Mg2Ge2P3As (Pm)

Mg2Ge2P3As was built from Mg2Sn2P3As (C2) by replacing Sn by Ge, then rearranging the Mg and Ge atoms into a pattern of space group P1.

We optimised the atoms and lattice with plane-wave r2SCAN in our DFT code, keeping the symmetry. For comparison we relaxed it with PBEsol (our DFT code) and the machine-learned potential PET-MAD-S 1.6.

Computing times, on virtual CPUs of a shared AMD EPYC server
Method | k-points | One run
r2SCAN (our DFT code) | 5×5×4 | 3.4 min on 2 CPUs
r2SCAN (VASP) | 5×5×4 | not given
PBEsol (our DFT code) | 5×5×4 | 4 min on 1 CPU
B1WC (VASP) | 3×3×2 | not given
PET-MAD-S 1.6 | n/a | under 1 s on 1 CPU
One run is the wall time to compute the 16-atom cell from scratch, at fixed geometry with those k-points, plus any analysis of its bands, orbitals and charges, which differs between methods.

The formation energy's elemental references include orthorhombic P.

Method | Formation energy (eV/atom) | Volume per atom (Å³) | Bulk modulus (GPa)
r2SCAN | −0.310 | 22.91 | n/a
PBEsol | −0.203 | 22.78 | n/a
PET-MAD-S 1.6 | −0.319 | 23.04 | 59

It has no band gap in r2SCAN.

At 0 K, PET-MAD-S 1.6 finds no imaginary vibration in a supercell of 64 atoms. In r2SCAN another ordering, of space group C2, lies 80 meV/atom lower.

The crystal is monoclinic (Pm). Its primitive cell in POSCAR format:
Mg2Ge2P3As
1.0
6.2498 -2.9021 -0.0674
3.5991 2.8798 5.0711
-2.6099 -5.7394 5.1117
Mg Ge P As
4 4 6 2
Direct
0.7536 0.4975 0.3714
0.7536 0.4975 0.8849
0.2659 0.4721 0.1282
0.7445 0.9994 0.6282
0.2611 0.0051 0.8726
0.2764 0.4761 0.6282
0.7191 0.0266 0.1282
0.2611 0.0051 0.3838
0.6356 0.3654 0.1282
0.1443 0.8541 0.6282
0.1353 0.3614 0.8606
0.6151 0.8809 0.3622
0.6151 0.8809 0.8941
0.1353 0.3614 0.3957
0.6277 0.3832 0.6282
0.1072 0.8824 0.1282

Mg has 1 As at 2.47 to 2.70 and 3 P at 2.41 to 2.64 Å; Ge has 1 As at 2.32 to 2.58 and 3 P at 2.22 to 2.48 Å.